SnPb12Si (R3m)

SnPb12Si was built from SnGe12Si (R3m; itself made from Ge by substitution) by replacing Ge by Pb.

r2SCAN: meta-GGA DFT (VASP), gave the structure
PBEsol: plane-wave DFT (VASP), relaxed for itself
PET-OMat-S: machine-learned potential, relaxed for itself

Computing times, on virtual CPUs of a shared AMD EPYC server
Method | k-points | One run
r2SCAN (VASP) | 7×7×7 | 9.8 min on 16 CPUs
PBEsol (VASP) | 7×7×7 | 6.1 min on 16 CPUs
HSE06 (VASP) | 4×4×4 | 2.7 h on 16 CPUs
PET-OMat-S | n/a | under 1 s on 1 CPU
One run is the wall time to compute the 14-atom cell from scratch, at fixed geometry with those k-points, plus any analysis of its bands, orbitals and charges, which differs between methods.

A machine-learned potential finds that this structure, once disturbed, distorts and gains at least 241 meV per atom. The density of states is a broadened average over interpolated bands, and can be 20% or more from the value at the Fermi level itself.

The crystal is trigonal (R3m). Its primitive cell in fractional coordinates:
a, b, c = 4.813, 4.813, 27.907 Å; α, β, γ = 94.95°, 94.95°, 60°
Si 0.4639 0.4639 0.3918
Pb 0.3228 0.3228 0.9685
Pb 0.2867 0.2867 0.86
Pb 0.6071 0.6071 0.8212
Pb 0.5711 0.5711 0.7133
Pb 0.8914 0.8914 0.6742
Pb 0.8554 0.8554 0.5662
Pb 0.1758 0.1758 0.5273
Pb 0.1394 0.1394 0.4182
Pb 0.4317 0.4317 0.2952
Pb 0.7517 0.7517 0.2551
Pb 0.7158 0.7158 0.1475
Pb 0.0361 0.0361 0.1084
Sn 0.001 0.001 0.003

Property | r2SCAN | PBEsol | PET-OMat-S
Formation energy (eV/atom) | 0.218 | 0.334 | 0.316
Volume per atom (Å³) | 39.78 | 39.03 | 41.11
Density of states within 0.4 eV of E_F (states/eV per atom) | 0.27 | 0.30 | n/a

It has no band gap in r2SCAN, and the states at the Fermi level are mainly Pb p.

At 0 K, PET-OMat-S finds a vibration that is very soft or unstable. In r2SCAN it is unstable against its elements.